Relaxed structures: TiPdSi2

Films of TiPdSi2 with (100) faces were cut to different thicknesses. Each has the bulk's composition, and bare surfaces. Indices refer to the conventional cell of the ordered crystal (Pmn21). The in-plane lattice was held at the bulk's, and all atoms relaxed.

The (100) surface of TiPdSi2 (Pmn21), 7.8 Å film, relaxed in PBE (GPAW):
16
Lattice="5.8747 0 0 0 5.0868 0 0 0 18.8772" pbc="T T F"
Si 1.865 0.637 6.365
Si 4.644 1.864 6.396
Pd 5.346 4.536 6.625
Ti 2.486 3.193 6.754
Pd 0.551 1.8 8.345
Si 1.035 4.391 8.44
Si 4.306 3.237 8.48
Ti 3.433 0.688 8.579
Ti 2.442 3.232 10.298
Si 1.568 0.693 10.397
Si 4.839 1.848 10.438
Pd 5.324 4.344 10.532
Ti 3.388 0.65 12.123
Pd 0.529 1.992 12.252
Si 4.009 3.181 12.512
Si 1.231 4.407 12.481
